Relaxed structures: TaNbPd2

In TaNbPd2, every Ta atom was replaced by Ti or V. Each began in the structure of TaNbPd2, and the atoms and the lattice relaxed within its symmetry.

TaNbPd2 (P4/mmm), relaxed in AM05 (Quantum ESPRESSO):
{"group": "P4/mmm", "cell": {"a": 3.931, "c": 4.066}, "sites": [["Nb", "1c", 0.5, 0.5, 0], ["Pd", "2e", 0, 0.5, 0.5], ["Ta", "1a", 0, 0, 0]]}

TaNbPd2 (P4/mmm), relaxed in r2SCAN+SOC (our DFT code):
{"group": "P4/mmm", "cell": {"a": 3.959, "c": 4.101}, "sites": [["Nb", "1c", 0.5, 0.5, 0], ["Pd", "2e", 0, 0.5, 0.5], ["Ta", "1a", 0, 0, 0]]}

TaNbPd2 (P4/mmm), relaxed in rMS-RPBEl (VASP):
{"group": "P4/mmm", "cell": {"a": 3.952, "c": 4.089}, "sites": [["Nb", "1c", 0.5, 0.5, 0], ["Pd", "2e", 0, 0.5, 0.5], ["Ta", "1a", 0, 0, 0]]}

TaNbPd2 (P4/mmm), relaxed in optB88-vdW (CP2K):
{"group": "P4/mmm", "cell": {"a": 3.988, "c": 4.115}, "sites": [["Nb", "1c", 0.5, 0.5, 0], ["Pd", "2e", 0, 0.5, 0.5], ["Ta", "1a", 0, 0, 0]]}

TiNbPd2 (P4/mmm), relaxed in PBEsol (our DFT code):
{"group": "P4/mmm", "cell": {"a": 3.927, "c": 3.977}, "sites": [["Nb", "1c", 0.5, 0.5, 0], ["Pd", "2e", 0, 0.5, 0.5], ["Ti", "1a", 0, 0, 0]]}

TiNbPd2 (P4/mmm), relaxed in AM05 (Quantum ESPRESSO):
{"group": "P4/mmm", "cell": {"a": 3.926, "c": 3.973}, "sites": [["Nb", "1c", 0.5, 0.5, 0], ["Pd", "2e", 0, 0.5, 0.5], ["Ti", "1a", 0, 0, 0]]}

TiNbPd2 (P4/mmm), relaxed in r2SCAN+SOC (our DFT code):
{"group": "P4/mmm", "cell": {"a": 3.958, "c": 4.005}, "sites": [["Nb", "1c", 0.5, 0.5, 0], ["Pd", "2e", 0, 0.5, 0.5], ["Ti", "1a", 0, 0, 0]]}

TiNbPd2 (P4/mmm), relaxed in rMS-RPBEl (VASP):
{"group": "P4/mmm", "cell": {"a": 3.956, "c": 4.002}, "sites": [["Nb", "1c", 0.5, 0.5, 0], ["Pd", "2e", 0, 0.5, 0.5], ["Ti", "1a", 0, 0, 0]]}

TiNbPd2 (P4/mmm), relaxed in HSE06 (our DFT code):
{"group": "P4/mmm", "cell": {"a": 3.934, "c": 4.025}, "sites": [["Nb", "1c", 0.5, 0.5, 0], ["Pd", "2e", 0, 0.5, 0.5], ["Ti", "1a", 0, 0, 0]]}

TiNbPd2 (P4/mmm), relaxed in optB88-vdW (CP2K):
{"group": "P4/mmm", "cell": {"a": 3.984, "c": 4.021}, "sites": [["Nb", "1c", 0.5, 0.5, 0], ["Pd", "2e", 0, 0.5, 0.5], ["Ti", "1a", 0, 0, 0]]}

NbVPd2 (P4/mmm), relaxed in PBEsol (our DFT code):
{"group": "P4/mmm", "cell": {"a": 3.83, "c": 4.007}, "sites": [["Nb", "1c", 0.5, 0.5, 0], ["Pd", "2e", 0, 0.5, 0.5], ["V", "1a", 0, 0, 0]]}

NbVPd2 (P4/mmm), relaxed in AM05 (Quantum ESPRESSO):
{"group": "P4/mmm", "cell": {"a": 3.828, "c": 4.002}, "sites": [["Nb", "1c", 0.5, 0.5, 0], ["Pd", "2e", 0, 0.5, 0.5], ["V", "1a", 0, 0, 0]]}

NbVPd2 (P4/mmm), relaxed in r2SCAN+SOC (our DFT code):
{"group": "P4/mmm", "cell": {"a": 3.854, "c": 4.04}, "sites": [["Nb", "1c", 0.5, 0.5, 0], ["Pd", "2e", 0, 0.5, 0.5], ["V", "1a", 0, 0, 0]]}

NbVPd2 (P4/mmm), relaxed in rMS-RPBEl (VASP):
{"group": "P4/mmm", "cell": {"a": 3.854, "c": 4.028}, "sites": [["Nb", "1c", 0.5, 0.5, 0], ["Pd", "2e", 0, 0.5, 0.5], ["V", "1a", 0, 0, 0]]}

NbVPd2 (P4/mmm), relaxed in HSE06 (our DFT code):
{"group": "P4/mmm", "cell": {"a": 3.837, "c": 4.037}, "sites": [["Nb", "1c", 0.5, 0.5, 0], ["Pd", "2e", 0, 0.5, 0.5], ["V", "1a", 0, 0, 0]]}

NbVPd2 (P4/mmm), relaxed in optB88-vdW (CP2K):
{"group": "P4/mmm", "cell": {"a": 3.883, "c": 4.056}, "sites": [["Nb", "1c", 0.5, 0.5, 0], ["Pd", "2e", 0, 0.5, 0.5], ["V", "1a", 0, 0, 0]]}

NbVPd2 (P4/mmm), held on the lattice of TaNbPd2, relaxed in r2SCAN (our DFT code):
{"group": "P4/mmm", "cell": {"a": 3.958, "c": 4.104}, "sites": [["Nb", "1c", 0.5, 0.5, 0], ["Pd", "2e", 0, 0.5, 0.5], ["V", "1a", 0, 0, 0]]}

NbVPd2 (P4/mmm), held on the lattice of TaNbPd2, relaxed in PBEsol (our DFT code):
{"group": "P4/mmm", "cell": {"a": 3.935, "c": 4.07}, "sites": [["Nb", "1c", 0.5, 0.5, 0], ["Pd", "2e", 0, 0.5, 0.5], ["V", "1a", 0, 0, 0]]}

NbVPd2 (P4/mmm), held on the lattice of TaNbPd2, relaxed in AM05 (Quantum ESPRESSO):
{"group": "P4/mmm", "cell": {"a": 3.931, "c": 4.066}, "sites": [["Nb", "1c", 0.5, 0.5, 0], ["Pd", "2e", 0, 0.5, 0.5], ["V", "1a", 0, 0, 0]]}

NbVPd2 (P4/mmm), held on the lattice of TaNbPd2, relaxed in r2SCAN+SOC (our DFT code):
{"group": "P4/mmm", "cell": {"a": 3.959, "c": 4.101}, "sites": [["Nb", "1c", 0.5, 0.5, 0], ["Pd", "2e", 0, 0.5, 0.5], ["V", "1a", 0, 0, 0]]}

NbVPd2 (P4/mmm), held on the lattice of TaNbPd2, relaxed in rMS-RPBEl (VASP):
{"group": "P4/mmm", "cell": {"a": 3.952, "c": 4.089}, "sites": [["Nb", "1c", 0.5, 0.5, 0], ["Pd", "2e", 0, 0.5, 0.5], ["V", "1a", 0, 0, 0]]}

NbVPd2 (P4/mmm), held on the lattice of TaNbPd2, relaxed in HSE06 (our DFT code):
{"group": "P4/mmm", "cell": {"a": 3.938, "c": 4.118}, "sites": [["Nb", "1c", 0.5, 0.5, 0], ["Pd", "2e", 0, 0.5, 0.5], ["V", "1a", 0, 0, 0]]}

NbVPd2 (P4/mmm), held on the lattice of TaNbPd2, relaxed in optB88-vdW (CP2K):
{"group": "P4/mmm", "cell": {"a": 3.988, "c": 4.115}, "sites": [["Nb", "1c", 0.5, 0.5, 0], ["Pd", "2e", 0, 0.5, 0.5], ["V", "1a", 0, 0, 0]]}
